Relaxed structures: W12PS11Se12

A second P atom was put on S sites at different distances from the first, in P-doped WSSe. All runs used one cell of 36 atoms, in which the atoms and the in-plane lattice relaxed.

A sheet of W12PS11Se12, spin-polarized, relaxed in PBE:
36
Lattice="0 11.3048 0 -9.7902 -5.6524 0 0 0 16.2554" pbc="T T F"
P -8.159 -4.71 6.54
S -6.51 -1.873 6.505
S -3.251 -1.877 6.507
S -8.159 0.928 6.507
S -4.895 0.942 6.508
S -1.65 0.951 6.505
S -6.525 3.748 6.505
S -3.276 3.776 6.507
S -0.017 3.78 6.505
S -4.877 6.603 6.505
S -1.632 6.594 6.508
S -0.001 9.4 6.505
W -8.159 -2.81 8.022
W -4.881 -2.818 8.035
W -6.52 0.001 8.043
W -3.268 0.005 8.043
W -0.014 -0.008 8.022
W -8.159 2.81 8.035
W -4.897 2.82 8.043
W -1.645 2.834 8.035
W -6.513 5.644 8.022
W -3.259 5.658 8.043
W -0.007 5.654 8.043
W -1.629 8.472 8.043
Se -8.159 -4.71 9.729
Se -6.516 -1.885 9.746
Se -1.636 0.952 9.746
Se -9.784 3.76 9.746
Se -6.533 3.76 9.746
Se -0.01 3.767 9.746
Se -4.891 6.604 9.746
Se -3.258 -1.881 9.751
Se -8.159 0.936 9.751
Se -4.895 0.942 9.755
Se -3.269 3.771 9.751
Se -1.632 6.594 9.755

A sheet of W6PS5Se6, middle pair, spin-polarized, relaxed in PBE:
36
Lattice="-0.0019 11.3479 0 -9.8247 -5.6723 0 0 0 16.2554" pbc="T T F"
P -8.169 -4.716 6.526
S -6.555 -1.874 6.515
P -3.256 -1.88 6.526
S -8.201 0.94 6.517
S -4.93 0.958 6.516
S -1.643 0.962 6.515
S -9.815 3.772 6.515
S -6.549 3.763 6.516
S -3.289 3.776 6.517
S -0.018 3.794 6.516
S -4.903 6.608 6.515
S -1.637 6.599 6.516
W -9.811 -5.664 8.009
W -8.198 -2.818 8.026
W -4.899 -2.828 8.009
W -6.558 0.009 8.041
W -3.285 0.018 8.026
W -8.186 2.828 8.041
W -4.921 2.833 8.049
W -1.646 2.845 8.041
W -6.541 5.658 8.026
W -3.273 5.664 8.041
W -0.008 5.67 8.049
W -1.629 8.494 8.026
Se -8.181 -4.723 9.731
Se -6.543 -1.884 9.735
Se -3.269 -1.887 9.731
Se -1.631 0.952 9.735
Se -9.817 3.787 9.735
Se -4.905 6.623 9.735
Se -8.192 0.945 9.75
Se -4.923 0.945 9.753
Se -6.557 3.776 9.753
Se -3.28 3.781 9.75
Se -0.011 3.781 9.753
Se -1.645 6.612 9.753
